Mg3LaY2Ir3 (Amm2)

The starting structure is a calculated one from the Open Quantum Materials Database.

Method
Our DFT code relaxed the cell in r2SCAN, with our DFT code's soft PAW datasets, plane waves to 500 eV, Gaussian smearing of 0.1 eV. That geometry also served for the hybrid HSE12 (our DFT code). A copy was also relaxed with PBEsol (our DFT code) and the machine-learned potential PET-OMat-S.

Computing times, on virtual CPUs of a shared AMD EPYC server
Method | k-points | One run
r2SCAN (our DFT code) | 8×5×5 | 77 s on 1 CPU
r2SCAN (VASP) | 8×5×5 | not given
PBEsol (our DFT code) | 8×5×5 | 48 s on 1 CPU
r2SCAN+SOC (our DFT code) | 8×5×5 | 1.9 min on 2 CPUs
mBEEF (VASP) | 8×5×5 | not given
HSE06 (our DFT code) | 8×5×5 | 1.9 min on 6 CPUs
HSE12 (our DFT code) | 8×5×5 | 2 min on 6 CPUs
PET-OMat-S | n/a | under 1 s on 1 CPU
One run is the wall time to compute the 9-atom cell from scratch, at fixed geometry with those k-points, plus any analysis of its bands, orbitals and charges, which differs between methods.

HSE12 tends to make a metal's bands too wide and its moments too large, so a GGA is often nearer to measurement. HSE12 is a refit of the screened hybrid HSE06, with more exact exchange. The density of states is a broadened average over interpolated bands, and can be 20% or more from the value at the Fermi level itself.

Structure
Orthorhombic, Amm2 (No. 38), with a = 4.110 Å, b = 12.604 Å, c = 7.333 Å
Mg 2b (1/2, 0, 0.348), 4e (1/2, 0.3773, 0.203)
Y 4d (0, 0.2052, 0.381)
La 2a (0, 0, 0.003)
Ir 2a (0, 0, 0.579), 4e (1/2, 0.1699, 0.083)

Stability
At 0 K, PBEsol finds no imaginary vibration at the zone centre.

Properties
Property | Method and value
Formation energy (eV/atom) | r2SCAN gives −0.686, PBEsol gives −0.585, PET-OMat-S gives −0.652
Volume per atom (Å³) | r2SCAN gives 21.10, PBEsol gives 20.58, PET-OMat-S gives 21.35
Bulk modulus (GPa) | PBEsol gives 96, PET-OMat-S gives 87
Density of states at E_F (states/eV per atom) | r2SCAN gives 0.49, PBEsol gives 0.51, HSE12 gives 0.40
Shear modulus (GPa) | PBEsol gives 38, PET-OMat-S gives 39
Debye temperature from elasticity (K) | PBEsol gives 255, PET-OMat-S gives 258
Highest phonon at Γ (cm⁻¹) | PBEsol gives 314, PET-OMat-S gives 303

It has no band gap in r2SCAN. It has none in HSE06 or HSE12 either.